Relaxed structures: V2CN

In V2CN, the spins of the V atoms were started parallel, alternating in sign from one plane of V to the next, or absent. The atoms, the lattice and the sizes of the moments relaxed in each state.

V2CN (P-3m1), spins ferromagnetic, relaxed in PBEsol (VASP):
{"group": "P-3m1", "cell": {"a": 2.775, "c": 10.486}, "sites": [["C", "2d", "1/3", "2/3", 0.625], ["N", "2d", "1/3", "2/3", 0.8767], ["V", "1a", 0, 0, 0], ["V", "1b", 0, 0, 0.5], ["V", "2c", 0, 0, 0.2489]]}

V2CN (started in P-3m1), spins alternating (10-10) planes, relaxed in PBEsol (VASP):
{"group": "C2/m", "cell": {"a": 4.805, "b": 2.774, "c": 10.491, "beta": 90.0}, "sites": [["C", "4i", 0.1668, 0.5, 0.6248], ["N", "4i", 0.1668, 0.5, 0.8766], ["V", "2a", 0, 0, 0], ["V", "2c", 0, 0, 0.5], ["V", "4i", 0.0001, 0, 0.249]]}

V2CN (P-3m1), no spin, relaxed in PBEsol (VASP):
{"group": "P-3m1", "cell": {"a": 2.774, "c": 10.492}, "sites": [["C", "2d", "1/3", "2/3", 0.6248], ["N", "2d", "1/3", "2/3", 0.8766], ["V", "1a", 0, 0, 0], ["V", "1b", 0, 0, 0.5], ["V", "2c", 0, 0, 0.249]]}
